Relaxed structures: Ti3NiPd2Ge3

A uniaxial stress strained Ti3NiPd2Ge3 along [100]. Positive strain is tensile. Indices refer to the conventional cell of the ordered crystal (Amm2). On the hexagonal axes of the simpler crystal in which Ni and Pd aren't told apart, [100] is of the type <0001>. The atoms and the rest of the lattice relaxed, so that the only stress is the imposed one.

Ti3NiPd2Ge3 (Amm2), relaxed in r2SCAN+SOC (our DFT code):
{"group": "Amm2", "cell": {"a": 3.725, "b": 11.31, "c": 6.377}, "sites": [["Ge", "2a", 0, 0, 0.976], ["Ge", "4e", 0.5, 0.1616, 0.5086], ["Ni", "2b", 0.5, 0, 0.7422], ["Pd", "4e", 0.5, 0.1282, 0.1246], ["Ti", "2a", 0, 0, 0.4237], ["Ti", "4d", 0, 0.2088, 0.7958]]}

Ti3NiPd2Ge3 (Amm2), relaxed in mBEEF (VASP):
{"group": "Amm2", "cell": {"a": 3.712, "b": 11.217, "c": 6.343}, "sites": [["Ge", "2a", 0, 0, 0.978], ["Ge", "4e", 0.5, 0.1619, 0.5073], ["Ni", "2b", 0.5, 0, 0.7419], ["Pd", "4e", 0.5, 0.1282, 0.1248], ["Ti", "2a", 0, 0, 0.4252], ["Ti", "4d", 0, 0.2091, 0.7954]]}

Ti3NiPd2Ge3 (Amm2), +1.5% uniaxial strain along [100], relaxed in r2SCAN (our DFT code):
{"group": "Amm2", "cell": {"a": 3.782, "b": 11.261, "c": 6.339}, "sites": [["Ge", "2a", 0, 0, 0.9753], ["Ge", "4e", 0.5, 0.1614, 0.5089], ["Ni", "2b", 0.5, 0, 0.7436], ["Pd", "4e", 0.5, 0.1277, 0.1236], ["Ti", "2a", 0, 0, 0.4254], ["Ti", "4d", 0, 0.2102, 0.7955]]}

Ti3NiPd2Ge3 (Amm2), +1.5% uniaxial strain along [100], relaxed in PBEsol (our DFT code):
{"group": "Amm2", "cell": {"a": 3.754, "b": 11.195, "c": 6.304}, "sites": [["Ge", "2a", 0, 0, 0.977], ["Ge", "4e", 0.5, 0.1615, 0.5086], ["Ni", "2b", 0.5, 0, 0.7451], ["Pd", "4e", 0.5, 0.1274, 0.1231], ["Ti", "2a", 0, 0, 0.4244], ["Ti", "4d", 0, 0.2102, 0.7951]]}

Ti3NiPd2Ge3 (Amm2), +1.5% uniaxial strain along [100], relaxed in r2SCAN+SOC (our DFT code):
{"group": "Amm2", "cell": {"a": 3.781, "b": 11.262, "c": 6.338}, "sites": [["Ge", "2a", 0, 0, 0.9754], ["Ge", "4e", 0.5, 0.1615, 0.5088], ["Ni", "2b", 0.5, 0, 0.7436], ["Pd", "4e", 0.5, 0.1277, 0.1235], ["Ti", "2a", 0, 0, 0.4256], ["Ti", "4d", 0, 0.21, 0.7954]]}

Ti3NiPd2Ge3 (Amm2), +1.5% uniaxial strain along [100], relaxed in HSE06 (our DFT code):
{"group": "Amm2", "cell": {"a": 3.75, "b": 11.249, "c": 6.349}, "sites": [["Ge", "2a", 0, 0, 0.9748], ["Ge", "4e", 0.5, 0.1618, 0.5085], ["Ni", "2b", 0.5, 0, 0.7412], ["Pd", "4e", 0.5, 0.1281, 0.1249], ["Ti", "2a", 0, 0, 0.4266], ["Ti", "4d", 0, 0.2096, 0.7953]]}

Ti3NiPd2Ge3 (Amm2), +3% uniaxial strain along [100], relaxed in r2SCAN (our DFT code):
{"group": "Amm2", "cell": {"a": 3.838, "b": 11.218, "c": 6.303}, "sites": [["Ge", "2a", 0, 0, 0.9755], ["Ge", "4e", 0.5, 0.1613, 0.5088], ["Ni", "2b", 0.5, 0, 0.7451], ["Pd", "4e", 0.5, 0.1274, 0.1223], ["Ti", "2a", 0, 0, 0.4276], ["Ti", "4d", 0, 0.2112, 0.7948]]}

Ti3NiPd2Ge3 (Amm2), +3% uniaxial strain along [100], relaxed in PBEsol (our DFT code):
{"group": "Amm2", "cell": {"a": 3.809, "b": 11.152, "c": 6.269}, "sites": [["Ge", "2a", 0, 0, 0.977], ["Ge", "4e", 0.5, 0.1613, 0.5086], ["Ni", "2b", 0.5, 0, 0.7465], ["Pd", "4e", 0.5, 0.127, 0.1219], ["Ti", "2a", 0, 0, 0.4264], ["Ti", "4d", 0, 0.2112, 0.7944]]}

Ti3NiPd2Ge3 (Amm2), +3% uniaxial strain along [100], relaxed in r2SCAN+SOC (our DFT code):
{"group": "Amm2", "cell": {"a": 3.837, "b": 11.22, "c": 6.303}, "sites": [["Ge", "2a", 0, 0, 0.9752], ["Ge", "4e", 0.5, 0.1613, 0.5089], ["Ni", "2b", 0.5, 0, 0.7449], ["Pd", "4e", 0.5, 0.1274, 0.1223], ["Ti", "2a", 0, 0, 0.4273], ["Ti", "4d", 0, 0.2112, 0.7951]]}

Ti3NiPd2Ge3 (Amm2), +3% uniaxial strain along [100], relaxed in HSE06 (our DFT code):
{"group": "Amm2", "cell": {"a": 3.806, "b": 11.206, "c": 6.312}, "sites": [["Ge", "2a", 0, 0, 0.9735], ["Ge", "4e", 0.5, 0.1616, 0.5089], ["Ni", "2b", 0.5, 0, 0.7424], ["Pd", "4e", 0.5, 0.1277, 0.1238], ["Ti", "2a", 0, 0, 0.428], ["Ti", "4d", 0, 0.2112, 0.7954]]}

Ti3NiPd2Ge3 (Amm2), +4.5% uniaxial strain along [100], relaxed in r2SCAN (our DFT code):
{"group": "Amm2", "cell": {"a": 3.893, "b": 11.179, "c": 6.27}, "sites": [["Ge", "2a", 0, 0, 0.9754], ["Ge", "4e", 0.5, 0.1611, 0.5089], ["Ni", "2b", 0.5, 0, 0.7462], ["Pd", "4e", 0.5, 0.1271, 0.1212], ["Ti", "2a", 0, 0, 0.4292], ["Ti", "4d", 0, 0.2123, 0.7945]]}

Ti3NiPd2Ge3 (Amm2), +4.5% uniaxial strain along [100], relaxed in PBEsol (our DFT code):
{"group": "Amm2", "cell": {"a": 3.865, "b": 11.109, "c": 6.236}, "sites": [["Ge", "2a", 0, 0, 0.9765], ["Ge", "4e", 0.5, 0.1612, 0.509], ["Ni", "2b", 0.5, 0, 0.7477], ["Pd", "4e", 0.5, 0.1267, 0.121], ["Ti", "2a", 0, 0, 0.4275], ["Ti", "4d", 0, 0.2126, 0.7942]]}

Ti3NiPd2Ge3 (Amm2), +4.5% uniaxial strain along [100], relaxed in LDA (VASP):
{"group": "Amm2", "cell": {"a": 3.829, "b": 11.029, "c": 6.187}, "sites": [["Ge", "2a", 0, 0, 0.9752], ["Ge", "4e", 0.5, 0.161, 0.5095], ["Ni", "2b", 0.5, 0, 0.7478], ["Pd", "4e", 0.5, 0.1266, 0.1211], ["Ti", "2a", 0, 0, 0.4263], ["Ti", "4d", 0, 0.2127, 0.7947]]}

Ti3NiPd2Ge3 (Amm2), +4.5% uniaxial strain along [100], relaxed in r2SCAN+SOC (our DFT code):
{"group": "Amm2", "cell": {"a": 3.893, "b": 11.181, "c": 6.27}, "sites": [["Ge", "2a", 0, 0, 0.9752], ["Ge", "4e", 0.5, 0.1611, 0.5089], ["Ni", "2b", 0.5, 0, 0.7461], ["Pd", "4e", 0.5, 0.1272, 0.1212], ["Ti", "2a", 0, 0, 0.429], ["Ti", "4d", 0, 0.2123, 0.7947]]}

Ti3NiPd2Ge3 (Amm2), +4.5% uniaxial strain along [100], relaxed in mBEEF (VASP):
{"group": "Amm2", "cell": {"a": 3.879, "b": 11.108, "c": 6.227}, "sites": [["Ge", "2a", 0, 0, 0.9742], ["Ge", "4e", 0.5, 0.1617, 0.5091], ["Ni", "2b", 0.5, 0, 0.7459], ["Pd", "4e", 0.5, 0.127, 0.1215], ["Ti", "2a", 0, 0, 0.4281], ["Ti", "4d", 0, 0.213, 0.7953]]}

Ti3NiPd2Ge3 (Amm2), +4.5% uniaxial strain along [100], relaxed in HSE06 (our DFT code):
{"group": "Amm2", "cell": {"a": 3.861, "b": 11.168, "c": 6.277}, "sites": [["Ge", "2a", 0, 0, 0.9733], ["Ge", "4e", 0.5, 0.1614, 0.5089], ["Ni", "2b", 0.5, 0, 0.7437], ["Pd", "4e", 0.5, 0.1275, 0.1225], ["Ti", "2a", 0, 0, 0.4304], ["Ti", "4d", 0, 0.2123, 0.795]]}

Ti3NiPd2Ge3 (Amm2), +4.5% uniaxial strain along [100], other dimensions held, relaxed in r2SCAN (our DFT code):
{"group": "Amm2", "cell": {"a": 3.893, "b": 11.309, "c": 6.376}, "sites": [["Ge", "2a", 0, 0, 0.9758], ["Ge", "4e", 0.5, 0.1613, 0.5084], ["Ni", "2b", 0.5, 0, 0.7447], ["Pd", "4e", 0.5, 0.1276, 0.1226], ["Ti", "2a", 0, 0, 0.4287], ["Ti", "4d", 0, 0.2111, 0.7944]]}

Ti3NiPd2Ge3 (Amm2), +4.5% uniaxial strain along [100], other dimensions held, relaxed in PBEsol (our DFT code):
{"group": "Amm2", "cell": {"a": 3.865, "b": 11.243, "c": 6.342}, "sites": [["Ge", "2a", 0, 0, 0.9769], ["Ge", "4e", 0.5, 0.1613, 0.5085], ["Ni", "2b", 0.5, 0, 0.7465], ["Pd", "4e", 0.5, 0.1271, 0.1222], ["Ti", "2a", 0, 0, 0.4267], ["Ti", "4d", 0, 0.2115, 0.7942]]}

Ti3NiPd2Ge3 (Amm2), +4.5% uniaxial strain along [100], other dimensions held, relaxed in r2SCAN+SOC (our DFT code):
{"group": "Amm2", "cell": {"a": 3.893, "b": 11.309, "c": 6.376}, "sites": [["Ge", "2a", 0, 0, 0.9756], ["Ge", "4e", 0.5, 0.1614, 0.5085], ["Ni", "2b", 0.5, 0, 0.7446], ["Pd", "4e", 0.5, 0.1276, 0.1226], ["Ti", "2a", 0, 0, 0.4286], ["Ti", "4d", 0, 0.2111, 0.7945]]}

Ti3NiPd2Ge3 (Amm2), +4.5% uniaxial strain along [100], other dimensions held, relaxed in HSE06 (our DFT code):
{"group": "Amm2", "cell": {"a": 3.861, "b": 11.3, "c": 6.389}, "sites": [["Ge", "2a", 0, 0, 0.9742], ["Ge", "4e", 0.5, 0.1617, 0.5082], ["Ni", "2b", 0.5, 0, 0.7419], ["Pd", "4e", 0.5, 0.128, 0.124], ["Ti", "2a", 0, 0, 0.4303], ["Ti", "4d", 0, 0.2109, 0.7946]]}
